Tetragonal Ca7Fe4Ge13 from first principles

The starting structure is that of Ca7Ni4Sn13 (P4/m), with Ni replaced by Fe, and Sn replaced by Ge.

VASP relaxed the atoms and the lattice in PBE, with PBE PAW potentials (Ca_pv, Fe_pv, Ge_d), a 520 eV cutoff, Gaussian smearing of 0.1 eV and 3×3×6 k-points along the computed cell's own vectors. The spins are collinear and spin–orbit coupling is left out, so no moment has an orbital part. An atom's moment is the part within a sphere round it, so the atoms' moments needn't add up to the cell's. In a test, such moments on V to Ni lay typically 0.2 to 0.4 μB from measured ordered moments. In a test, a search of spin orders like the one below ended with antiparallel spins for three in four known antiferromagnets, and with parallel ones for seven in eight ferromagnets.

Computing times, on virtual CPUs of a shared server
Method | k-points | Work | Runs | Total CPU time
PBE (VASP) | 3×3×6 | 1 cell of 24 atoms, relaxed | 4 | 5 h
A total includes any relaxation, mostly from another method's geometry, and further runs for band edges, spin states, other properties or references, whose cells and meshes can differ.

The PBE formation energy is against the pure elements, each relaxed by the same method, and has no fitted corrections. In a test on known compounds, such values lay typically 0.05 eV per atom from measured enthalpies, and over 0.18 in one case of ten. It doesn't show whether the crystal is stable against other compounds.

Property | Method and value
Net spin moment of the 24-atom cell | PBE gives 5.10 μB
Formation energy | PBE gives −0.413 eV/atom
Volume | PBE gives 19.74 Å³ per atom

In PBE the state given has parallel spins, and no gap or one of under 0.1 eV. Its spins started with sizes of 3 μB on Fe. The crystal was first relaxed from a start with parallel spins, and two other patterns of signs were then tried at that geometry. The first state is the one given. The nearest other had antiparallel spins that don't cancel, with a net moment of 2.74 μB for this cell, and lay 19 meV per atom of Fe above it. An order that wasn't tried may lie lower. The relaxation kept the symmetry of the atoms and their starting spins. Any distortions of under 0.02 Å were then averaged out.

The crystal is tetragonal, P4/m (No. 83), with a = 10.422 Å, c = 4.361 Å. These and the sites are of the conventional cell, and the computed one has 24 atoms.

Element | Site | Position | Spin moment in PBE (μB)
Ca | 4j | 0.1668, 0.1633, 0 | 0.01
Ca | 1d | 1/2, 1/2, 1/2 | −0.04
Ca | 2e | 0, 1/2, 0 | −0.01
Fe | 4k | 0.2210, 0.3862, 1/2 | 1.31
Ge | 4k | 0.0156, 0.2897, 1/2 | −0.02
Ge | 4k | 0.3837, 0.2184, 1/2 | −0.02
Ge | 4j | 0.3043, 0.4258, 0 | −0.02
Ge | 1b | 0, 0, 1/2 | −0.01